Relaxed structures: In2Ga2Se3Te

Biaxial strain was applied to In2Ga2Se3Te in the (0001) plane. Positive strain is tensile. Indices refer to the conventional cell of the ordered crystal (P3m1). The atoms and the rest of the lattice relaxed, so that the only stress is the imposed one.

In2Ga2Se3Te (P3m1), relaxed in PBE+D3(BJ) (GPAW):
{"group": "P3m1", "cell": {"a": 3.968, "c": 16.458}, "sites": [["Ga", "1a", 0, 0, 0.4221], ["Ga", "1b", "1/3", "2/3", 0.9085], ["In", "1a", 0, 0, 0.5813], ["In", "1b", "1/3", "2/3", 0.067], ["Se", "1a", 0, 0, 0.8418], ["Se", "1c", "2/3", "1/3", 0.355], ["Se", "1c", "2/3", "1/3", 0.6612], ["Te", "1a", 0, 0, 0.1632]]}

In2Ga2Se3Te (P3m1), -1.5% biaxial strain in the (0001) plane, relaxed in PBE+D3(BJ) (GPAW):
{"group": "P3m1", "cell": {"a": 3.908, "c": 16.631}, "sites": [["Ga", "1a", 0, 0, 0.4229], ["Ga", "1b", "1/3", "2/3", 0.9094], ["In", "1a", 0, 0, 0.5802], ["In", "1b", "1/3", "2/3", 0.0661], ["Se", "1a", 0, 0, 0.8417], ["Se", "1c", "2/3", "1/3", 0.3548], ["Se", "1c", "2/3", "1/3", 0.6614], ["Te", "1a", 0, 0, 0.1634]]}

In2Ga2Se3Te (P3m1), -3% biaxial strain in the (0001) plane, relaxed in PBE+D3(BJ) (GPAW):
{"group": "P3m1", "cell": {"a": 3.849, "c": 16.795}, "sites": [["Ga", "1a", 0, 0, 0.4236], ["Ga", "1b", "1/3", "2/3", 0.9103], ["In", "1a", 0, 0, 0.5792], ["In", "1b", "1/3", "2/3", 0.0653], ["Se", "1a", 0, 0, 0.8417], ["Se", "1c", "2/3", "1/3", 0.3546], ["Se", "1c", "2/3", "1/3", 0.6617], ["Te", "1a", 0, 0, 0.1637]]}

In2Ga2Se3Te (P3m1), -4.5% biaxial strain in the (0001) plane, relaxed in PBE+D3(BJ) (GPAW):
{"group": "P3m1", "cell": {"a": 3.789, "c": 16.951}, "sites": [["Ga", "1a", 0, 0, 0.4242], ["Ga", "1b", "1/3", "2/3", 0.9111], ["In", "1a", 0, 0, 0.5782], ["In", "1b", "1/3", "2/3", 0.0646], ["Se", "1a", 0, 0, 0.8416], ["Se", "1c", "2/3", "1/3", 0.3542], ["Se", "1c", "2/3", "1/3", 0.662], ["Te", "1a", 0, 0, 0.1641]]}

In2Ga2Se3Te (P3m1), -4.5% biaxial strain in the (0001) plane, other dimensions held, relaxed in PBE+D3(BJ) (GPAW):
{"group": "P3m1", "cell": {"a": 3.789, "c": 16.457}, "sites": [["Ga", "1a", 0, 0, 0.4225], ["Ga", "1b", "1/3", "2/3", 0.909], ["In", "1a", 0, 0, 0.5801], ["In", "1b", "1/3", "2/3", 0.0659], ["Se", "1a", 0, 0, 0.8381], ["Se", "1c", "2/3", "1/3", 0.3511], ["Se", "1c", "2/3", "1/3", 0.6657], ["Te", "1a", 0, 0, 0.1676]]}
